Relaxed structures: MgCoO2

In MgCoO2, every Co atom was replaced by Mn, Cu or Hg. Each began in the structure of MgCoO2, and the atoms and the lattice relaxed within its symmetry.

MgMnO2 (Cm), spin-polarized, relaxed in PBE (VASP):
{"group": "Cm", "cell": {"a": 5.638, "b": 3.331, "c": 5.377, "beta": 90.3}, "sites": [["Mg", "2a", 0.3338, 0, 0.0023], ["Mn", "2a", 0.0017, 0, 0.4956], ["O", "2a", 0.3336, 0, 0.6308], ["O", "2a", 0.4976, 0.5, 0.1108]]}

MgCuO2 (Amm2), spin-polarized, relaxed in PBE (VASP):
{"group": "Amm2", "cell": {"a": 4.121, "b": 3.695, "c": 5.873}, "sites": [["Cu", "2a", 0, 0, 0.0225], ["Mg", "2b", 0.5, 0, 0.6632], ["O", "2a", 0, 0, 0.6357], ["O", "2b", 0.5, 0, 0.012]]}

MgHgO2 (Cm), relaxed in PBE (VASP):
{"group": "Cm", "cell": {"a": 5.93, "b": 3.424, "c": 5.907, "beta": 90.01}, "sites": [["Hg", "2a", 0.0001, 0, 0.525], ["Mg", "2a", 0.1666, 0.5, 0.9991], ["O", "2a", 0.1667, 0.5, 0.3302], ["O", "2a", 0.4999, 0.5, 0.9064]]}

MgMnO2 (Cm), held on the lattice of MgCoO2, spin-polarized, relaxed in PBE (VASP):
{"group": "Cm", "cell": {"a": 5.655, "b": 3.274, "c": 5.155, "beta": 90.13}, "sites": [["Mg", "2a", 0.3328, 0, 0.0066], ["Mn", "2a", 0.0031, 0, 0.5008], ["O", "2a", 0.3316, 0, 0.6261], ["O", "2a", 0.4992, 0.5, 0.1059]]}
